Trigonal TaSi5C3Ge3 from first principles

TaSi5C3Ge3 was derived from SnSi5C3Ge3 (P3m1; itself made from SiC by substitution) by replacing Sn by Ta.

Method
The geometry is from PBE (GPAW, 550 eV cutoff) under symmetry constraints. Single-point runs followed with r2SCAN (VASP). Values from the machine-learned potential PET-OMAD-S follow a separate relaxation.

Computing times, on virtual CPUs of a shared server
Method | k-points | One run
PBE (GPAW) | 9×9×2 | 1.9 min on 2 CPUs
r2SCAN (VASP) | 9×9×2 | not given
PET-OMAD-S | n/a | under 1 s on 1 CPU
One run is the wall time to compute the 12-atom cell from scratch, at fixed geometry with those k-points, plus any analysis of its bands, orbitals and charges, which differs between methods.

The density of states is a broadened average over interpolated bands, and can be 20% or more from the value at the Fermi level itself. The formation energy's elemental references include diamond-cubic C.

Properties
Formation energy (eV/atom): PBE gives 0.344, PET-OMAD-S gives 0.287
Volume per atom (Å³): PBE gives 16.11, PET-OMAD-S gives 15.49
Density of states within 0.4 eV of E_F (states/eV per atom): PBE gives 0.27, r2SCAN gives 0.23

It has no band gap in PBE.

Stability
At 0 K, PET-OMAD-S finds it unstable, with imaginary vibration at the zone centre (down to 38i cm⁻¹). In PBE it is unstable against its elements.

Structure
The crystal is trigonal (P3m1). Its primitive cell in POSCAR format:
TaSi5C3Ge3
1.0
0 1.7441 -3.0209
0 1.7441 3.0209
18.3499 0 0
C Si Ge Ta
3 5 3 1
Direct
0.6667 0.3333 0.2899
0.6667 0.3333 0.6395
0 0 0.7742
0.6667 0.3333 0.1883
0.6667 0.3333 0.5345
0 0 0.6693
0.6667 0.3333 0.803
0 0 0.9955
0 0 0.1264
0 0 0.4679
0.6667 0.3333 0.9351
0 0 0.3265